Relaxed structures: Ba4GeP

In Ba4GeP, one P atom in 4 was replaced by C, Cl or As. All runs used one cell of 24 atoms, in which the atoms and the lattice relaxed.

Ba4GeP (P4/mmm), relaxed in PBEsol (our DFT code):
{"group": "P4/mmm", "cell": {"a": 5.456, "c": 7.698}, "sites": [["Ba", "4i", 0, 0.5, 0.2577], ["Ge", "1a", 0, 0, 0], ["P", "1d", 0.5, 0.5, 0.5]]}

Ba4GeP (P4/mmm), relaxed in MS0 (VASP):
{"group": "P4/mmm", "cell": {"a": 5.561, "c": 7.839}, "sites": [["Ba", "4i", 0, 0.5, 0.2557], ["Ge", "1a", 0, 0, 0], ["P", "1d", 0.5, 0.5, 0.5]]}

Ba4GeP (P4/mmm), relaxed in HSE12s (our DFT code):
{"group": "P4/mmm", "cell": {"a": 5.563, "c": 7.843}, "sites": [["Ba", "4i", 0, 0.5, 0.2568], ["Ge", "1a", 0, 0, 0], ["P", "1d", 0.5, 0.5, 0.5]]}

C substituting for P in Ba4GeP (P4/mmm), 1 in 4, relaxed in PBEsol (our DFT code):
{"group": "I-4m2", "cell": {"a": 10.775, "c": 15.209}, "sites": [["Ba", "8i", 0, 0.2472, 0.6277], ["Ba", "8i", 0, 0.2472, 0.8721], ["Ba", "8i", 0, 0.2668, 0.136], ["Ba", "8i", 0, 0.2669, 0.3639], ["C", "2c", 0, 0.5, 0.25], ["Ge", "8g", 0.25, 0.25, 0], ["P", "2d", 0, 0.5, 0.75], ["P", "4e", 0, 0, 0.25]]}

Cl substituting for P in Ba4GeP (P4/mmm), 1 in 4, relaxed in PBEsol (our DFT code):
{"group": "I4/mmm", "cell": {"a": 10.942, "c": 15.405}, "sites": [["Ba", "16n", 0, 0.2486, 0.1207], ["Ba", "16n", 0, 0.2646, 0.3727], ["Cl", "2b", 0, 0, 0.5], ["Ge", "8f", 0.25, 0.25, 0.25], ["P", "2a", 0, 0, 0], ["P", "4c", 0, 0.5, 0]]}

Cl substituting for P in Ba4GeP (P4/mmm), 1 in 4, relaxed in r2SCAN (our DFT code):
{"group": "I4/mmm", "cell": {"a": 11.141, "c": 15.663}, "sites": [["Ba", "16n", 0, 0.248, 0.121], ["Ba", "16n", 0, 0.264, 0.3728], ["Cl", "2b", 0, 0, 0.5], ["Ge", "8f", 0.25, 0.25, 0.25], ["P", "2a", 0, 0, 0], ["P", "4c", 0, 0.5, 0]]}

Cl substituting for P in Ba4GeP (P4/mmm), 1 in 4, relaxed in HSE06 (our DFT code):
{"group": "I4/mmm", "cell": {"a": 11.162, "c": 15.688}, "sites": [["Ba", "16n", 0, 0.2477, 0.1207], ["Ba", "16n", 0, 0.2656, 0.3723], ["Cl", "2b", 0, 0, 0.5], ["Ge", "8f", 0.25, 0.25, 0.25], ["P", "2a", 0, 0, 0], ["P", "4c", 0, 0.5, 0]]}

Cl substituting for P in Ba4GeP (P4/mmm), 1 in 4, relaxed in HSE12s (our DFT code):
{"group": "I4/mmm", "cell": {"a": 11.167, "c": 15.693}, "sites": [["Ba", "16n", 0, 0.2476, 0.1206], ["Ba", "16n", 0, 0.2653, 0.3725], ["Cl", "2b", 0, 0, 0.5], ["Ge", "8f", 0.25, 0.25, 0.25], ["P", "2a", 0, 0, 0], ["P", "4c", 0, 0.5, 0]]}

As substituting for P in Ba4GeP (P4/mmm), 1 in 4, relaxed in PBEsol (our DFT code):
{"group": "I4/mmm", "cell": {"a": 10.945, "c": 15.443}, "sites": [["As", "2b", 0, 0, 0.5], ["Ba", "16n", 0, 0.2499, 0.1212], ["Ba", "16n", 0, 0.2536, 0.3771], ["Ge", "8f", 0.25, 0.25, 0.25], ["P", "2a", 0, 0, 0], ["P", "4c", 0, 0.5, 0]]}

As substituting for P in Ba4GeP (P4/mmm), 1 in 4, relaxed in r2SCAN (our DFT code):
{"group": "I4/mmm", "cell": {"a": 11.147, "c": 15.713}, "sites": [["As", "2b", 0, 0, 0.5], ["Ba", "16n", 0, 0.2499, 0.1218], ["Ba", "16n", 0, 0.2532, 0.3767], ["Ge", "8f", 0.25, 0.25, 0.25], ["P", "2a", 0, 0, 0], ["P", "4c", 0, 0.5, 0]]}

As substituting for P in Ba4GeP (P4/mmm), 1 in 4, relaxed in MS0 (VASP):
{"group": "I4/mmm", "cell": {"a": 11.157, "c": 15.728}, "sites": [["As", "2b", 0, 0, 0.5], ["Ba", "16n", 0, 0.2498, 0.1222], ["Ba", "16n", 0, 0.2531, 0.3763], ["Ge", "8f", 0.25, 0.25, 0.25], ["P", "2a", 0, 0, 0], ["P", "4c", 0, 0.5, 0]]}

As substituting for P in Ba4GeP (P4/mmm), 1 in 4, relaxed in HSE06 (our DFT code):
{"group": "I4/mmm", "cell": {"a": 11.154, "c": 15.725}, "sites": [["As", "2b", 0, 0, 0.5], ["Ba", "16n", 0, 0.2498, 0.1218], ["Ba", "16n", 0, 0.2531, 0.3767], ["Ge", "8f", 0.25, 0.25, 0.25], ["P", "2a", 0, 0, 0], ["P", "4c", 0, 0.5, 0]]}

As substituting for P in Ba4GeP (P4/mmm), 1 in 4, relaxed in HSE12s (our DFT code):
{"group": "I4/mmm", "cell": {"a": 11.158, "c": 15.73}, "sites": [["As", "2b", 0, 0, 0.5], ["Ba", "16n", 0, 0.2498, 0.1217], ["Ba", "16n", 0, 0.2532, 0.3769], ["Ge", "8f", 0.25, 0.25, 0.25], ["P", "2a", 0, 0, 0], ["P", "4c", 0, 0.5, 0]]}
